Relaxed structures: ZrCl4

Superlattices of ZrCl4 and HfCl4 were built with (001) interfaces. Each has n planes of Zr and then n of Hf, and n was varied. Each stands free: its atoms and lattice relaxed, so the two kinds of layer share one in-plane lattice. The two pure crystals are given unstrained, in the same structure.

HfZrCl8 (P2), 1 + 1 superlattice, relaxed in r2SCAN+D3(BJ) (VASP):
{"group": "P2", "cell": {"a": 6.195, "b": 7.332, "c": 6.299, "beta": 108.99}, "sites": [["Cl", "2e", 0.2322, 0.3655, 0.2532], ["Cl", "2e", 0.2449, 0.8923, 0.2295], ["Cl", "2e", 0.2505, 0.1106, 0.7714], ["Cl", "2e", 0.267, 0.6327, 0.7409], ["Hf", "1a", 0, 0.1642, 0], ["Zr", "1c", 0.5, 0.8335, 0]]}

HfZrCl8 (P2), 1 + 1 superlattice, relaxed in PBE+D3(BJ) (VASP):
{"group": "P2", "cell": {"a": 6.193, "b": 7.395, "c": 6.316, "beta": 108.58}, "sites": [["Cl", "2e", 0.2312, 0.3641, 0.2531], ["Cl", "2e", 0.2437, 0.8928, 0.2291], ["Cl", "2e", 0.2525, 0.1096, 0.7716], ["Cl", "2e", 0.2686, 0.6347, 0.7416], ["Hf", "1a", 0, 0.1639, 0], ["Zr", "1c", 0.5, 0.8339, 0]]}

HfZrCl8 (P2), 1 + 1 superlattice, relaxed in vdW-DF-cx (SIESTA):
{"group": "P2", "cell": {"a": 6.136, "b": 7.368, "c": 6.299, "beta": 108.21}, "sites": [["Cl", "2e", 0.2332, 0.3645, 0.2524], ["Cl", "2e", 0.2415, 0.8925, 0.2299], ["Cl", "2e", 0.255, 0.1098, 0.7709], ["Cl", "2e", 0.2663, 0.6341, 0.7426], ["Hf", "1a", 0, 0.1645, 0], ["Zr", "1c", 0.5, 0.8337, 0]]}

HfZrCl8 (P-1), 2 + 2 superlattice, relaxed in PBE+D3(BJ) (VASP):
{"group": "P-1", "cell": {"a": 6.315, "b": 7.397, "c": 11.973, "alpha": 89.99, "beta": 78.59, "gamma": 89.99}, "sites": [["Cl", "2i", 0.0165, 0.6332, 0.2416], ["Cl", "2i", 0.0199, 0.8916, 0.7509], ["Cl", "2i", 0.2324, 0.892, 0.998], ["Cl", "2i", 0.2363, 0.6373, 0.5096], ["Cl", "2i", 0.2661, 0.3665, 0.991], ["Cl", "2i", 0.2703, 0.1087, 0.5023], ["Cl", "2i", 0.4819, 0.1083, 0.7466], ["Cl", "2i", 0.4866, 0.3625, 0.26], ["Hf", "2i", 0.3744, 0.8375, 0.6248], ["Zr", "2i", 0.1243, 0.1674, 0.8748]]}

HfZrCl8 (P-1), 2 + 2 superlattice, relaxed in vdW-DF-cx (SIESTA):
{"group": "P-1", "cell": {"a": 6.285, "b": 7.378, "c": 11.932, "alpha": 90.0, "beta": 77.87, "gamma": 90.0}, "sites": [["Cl", "2i", 0.0143, 0.3664, 0.2422], ["Cl", "2i", 0.0178, 0.1088, 0.7528], ["Cl", "2i", 0.235, 0.1081, 0.9963], ["Cl", "2i", 0.2377, 0.363, 0.5091], ["Cl", "2i", 0.2649, 0.6333, 0.9917], ["Cl", "2i", 0.2676, 0.8913, 0.5042], ["Cl", "2i", 0.4852, 0.892, 0.745], ["Cl", "2i", 0.4871, 0.6366, 0.2597], ["Hf", "2i", 0.375, 0.1636, 0.6249], ["Zr", "2i", 0.125, 0.8329, 0.8749]]}
